Relaxed structures: CoPt4Cu5

Films of CoPt4Cu5 were cut with (001) or (100) faces. Each has the bulk's composition, and bare surfaces. Indices refer to the conventional cell of the ordered crystal (P-1). The in-plane lattice was held at the bulk's, and all atoms relaxed.

CoPt4Cu5 (P-1), spin-polarized, relaxed in PBEsol:
{"group": "P-1", "cell": {"a": 4.479, "b": 5.231, "c": 5.967, "alpha": 76.6, "beta": 74.68, "gamma": 76.03}, "sites": [["Co", "1a", 0, 0, 0], ["Cu", "1c", 0, 0.5, 0], ["Cu", "2i", 0.2042, 0.7936, 0.6064], ["Cu", "2i", 0.4009, 0.5973, 0.1959], ["Pt", "2i", 0.1926, 0.2984, 0.6082], ["Pt", "2i", 0.3914, 0.1034, 0.197]]}

CoPt4Cu5 (P-1), spin-polarized, relaxed in r2SCAN+rVV10:
{"group": "P-1", "cell": {"a": 4.449, "b": 5.231, "c": 6.056, "alpha": 76.48, "beta": 74.04, "gamma": 77.34}, "sites": [["Co", "1a", 0, 0, 0], ["Cu", "1c", 0, 0.5, 0], ["Cu", "2i", 0.2058, 0.7921, 0.6046], ["Cu", "2i", 0.4068, 0.5948, 0.1967], ["Pt", "2i", 0.1895, 0.2985, 0.6075], ["Pt", "2i", 0.3928, 0.1032, 0.1976]]}

The (001) surface of CoPt4Cu5 (P-1), 11.3 Å film, spin-polarized, relaxed in r2SCAN:
20
Lattice="5.2537 0.0627 0 -1.0353 4.3461 0 0 0 23.1191" pbc="T T F"
Cu 4.111 2.789 6.566
Pt 1.505 2.878 6.608
Pt 0.154 0.714 7.481
Cu 2.835 0.866 7.5
Co 0.283 3.125 8.736
Cu 2.942 3.202 8.741
Pt 1.556 1.151 9.806
Cu 4.158 1.153 9.782
Cu 1.739 3.487 10.975
Pt 4.346 3.478 10.973
Cu 0.297 1.408 12.145
Pt 2.944 1.479 12.146
Pt 0.48 3.744 13.314
Cu 3.131 3.804 13.337
Co 1.753 1.77 14.383
Cu 4.348 1.755 14.379
Cu -0.799 4.029 15.619
Pt 1.882 4.181 15.638
Pt 0.531 2.017 16.511
Cu 3.179 2.168 16.553

The (001) surface of CoPt4Cu5 (P-1), 11.3 Å film, spin-polarized, relaxed in PBEsol:
20
Lattice="5.2309 0.0009 0 -1.0819 4.3463 0 0 0 23.1191" pbc="T T F"
Cu 4.126 2.635 6.656
Pt 1.535 2.728 6.678
Pt 0.18 0.627 7.54
Cu 2.838 0.714 7.568
Co 0.294 3.07 8.779
Cu 2.932 3.107 8.786
Pt 1.548 1.101 9.825
Cu 4.149 1.092 9.805
Cu 1.693 3.443 10.969
Pt 4.295 3.42 10.982
Cu 0.277 1.415 12.15
Pt 2.906 1.439 12.137
Pt 0.422 3.757 13.294
Cu 3.052 3.767 13.314
Co 1.677 1.788 14.341
Cu 4.269 1.751 14.333
Cu -0.868 4.143 15.551
Pt 1.79 4.231 15.579
Pt 0.435 2.13 16.441
Cu 3.075 2.223 16.463

The (001) surface of CoPt4Cu5 (P-1), 11.3 Å film, spin-polarized, relaxed in r2SCAN+rVV10:
20
Lattice="5.231 0.0655 0 -1.0283 4.3277 0 0 0 23.1191" pbc="T T F"
Cu 4.088 2.782 6.572
Pt 1.493 2.877 6.618
Pt 0.154 0.712 7.491
Cu 2.821 0.871 7.518
Co 0.279 3.111 8.744
Cu 2.927 3.193 8.749
Pt 1.548 1.148 9.813
Cu 4.14 1.153 9.787
Cu 1.732 3.472 10.975
Pt 4.327 3.469 10.975
Cu 0.298 1.404 12.144
Pt 2.934 1.472 12.144
Pt 0.482 3.728 13.307
Cu 3.121 3.788 13.333
Cu 4.334 1.748 14.37
Co 1.751 1.765 14.375
Cu -0.791 4.005 15.601
Pt 1.876 4.164 15.628
Pt 0.537 1.999 16.502
Cu 3.173 2.16 16.547

The (100) surface of CoPt4Cu5 (P-1), 8.5 Å film, spin-polarized, relaxed in r2SCAN:
20
Lattice="6.0787 0.003 0 -1.2301 5.1077 0 0 0 20.6396" pbc="T T F"
Cu 4.843 2.566 6.573
Pt 5.485 0.009 6.7
Cu 2.411 3.415 7.314
Pt 2.985 0.849 7.394
Cu 0.649 1.766 8.126
Co 0.027 4.294 8.149
Pt 4.282 2.614 9.017
Cu 4.843 0.075 9.122
Cu 2.377 0.894 9.925
Pt 1.766 3.412 9.859
Cu 0.004 1.71 10.715
Pt -0.615 4.299 10.78
Cu 3.617 2.531 11.518
Pt 2.948 5.1 11.623
Cu 1.732 0.838 12.513
Co 1.124 3.417 12.491
Pt 5.475 1.757 13.245
Cu 4.819 4.3 13.326
Pt 2.975 2.597 13.94
Cu 3.617 0.041 14.067

The (100) surface of CoPt4Cu5 (P-1), 8.5 Å film, spin-polarized, relaxed in PBEsol:
20
Lattice="5.967 -0.0012 0 -1.211 5.0887 0 0 0 20.6396" pbc="T T F"
Cu 4.789 2.565 6.571
Pt 4.179 5.084 6.709
Cu 2.313 3.406 7.301
Pt 2.929 0.846 7.382
Cu 0.621 1.753 8.155
Co 0.008 4.287 8.184
Pt 4.188 2.619 9
Cu 4.752 0.088 9.13
Cu 2.342 0.885 9.909
Pt 1.731 3.399 9.867
Cu -0.006 1.707 10.73
Pt -0.606 4.282 10.773
Cu 3.551 2.502 11.51
Pt 2.904 5.06 11.64
Cu 1.715 0.839 12.485
Co 1.117 3.394 12.455
Pt 5.374 1.744 13.258
Cu 4.779 4.274 13.338
Pt 2.913 2.595 13.93
Cu 3.514 0.026 14.068

The (100) surface of CoPt4Cu5 (P-1), 8.5 Å film, spin-polarized, relaxed in r2SCAN+rVV10:
20
Lattice="6.0551 0.0026 0 -1.2257 5.0854 0 0 0 20.6396" pbc="T T F"
Cu 4.831 2.553 6.579
Pt 5.464 0.006 6.707
Cu 2.393 3.395 7.316
Pt 2.972 0.843 7.4
Cu 0.643 1.753 8.141
Co 0.025 4.273 8.158
Pt 4.263 2.601 9.02
Cu 4.826 0.074 9.125
Cu 2.368 0.889 9.925
Pt 1.76 3.398 9.859
Cu 0.004 1.703 10.715
Pt -0.614 4.279 10.78
Cu 3.601 2.52 11.515
Pt 2.938 5.079 11.619
Cu 1.729 0.839 12.499
Co 1.122 3.405 12.481
Pt 5.456 1.752 13.24
Cu 4.808 4.285 13.323
Pt 2.963 2.589 13.932
Cu 3.596 0.042 14.06
